Relaxed structures: CdZnS2

Superlattices of CdZnS2 and MgZnS2 were built with (0001) interfaces. Each has n planes of Cd and then n of Mg, and n was varied. Indices refer to the conventional cell of the ordered crystal (P3m1). Each stands free: its atoms and lattice relaxed, so the two kinds of layer share one in-plane lattice. The two pure crystals are given unstrained, in the same structure.

MgCdZn2S4 (P3m1), 1 + 1 superlattice, relaxed in PBEsol (GPAW):
{"group": "P3m1", "cell": {"a": 3.912, "c": 12.884}, "sites": [["Cd", "1b", "1/3", "2/3", 0.7552], ["Mg", "1b", "1/3", "2/3", 0.2514], ["S", "1a", 0, 0, 0.1856], ["S", "1a", 0, 0, 0.6772], ["S", "1b", "1/3", "2/3", 0.4418], ["S", "1b", "1/3", "2/3", 0.95], ["Zn", "1a", 0, 0, 0.0055], ["Zn", "1a", 0, 0, 0.4973]]}

MgCdZn2S4 (P3m1), 2 + 2 superlattice, relaxed in PBEsol (GPAW):
{"group": "P3m1", "cell": {"a": 3.912, "c": 25.767}, "sites": [["Cd", "1b", "1/3", "2/3", 0.6257], ["Cd", "1b", "1/3", "2/3", 0.8795], ["Mg", "1b", "1/3", "2/3", 0.1276], ["Mg", "1b", "1/3", "2/3", 0.3738], ["S", "1a", 0, 0, 0.0947], ["S", "1a", 0, 0, 0.3409], ["S", "1a", 0, 0, 0.5866], ["S", "1a", 0, 0, 0.8405], ["S", "1b", "1/3", "2/3", 0.2228], ["S", "1b", "1/3", "2/3", 0.469], ["S", "1b", "1/3", "2/3", 0.7231], ["S", "1b", "1/3", "2/3", 0.9769], ["Zn", "1a", 0, 0, 0.0047], ["Zn", "1a", 0, 0, 0.251], ["Zn", "1a", 0, 0, 0.4967], ["Zn", "1a", 0, 0, 0.7505]]}

MgZnS2 (P3m1), relaxed in PBEsol (GPAW):
{"group": "P3m1", "cell": {"a": 3.891, "c": 6.364}, "sites": [["Mg", "1c", "2/3", "1/3", 0.5029], ["S", "1a", 0, 0, 0.3684], ["S", "1c", "2/3", "1/3", 0.889], ["Zn", "1a", 0, 0, 0.0037]]}
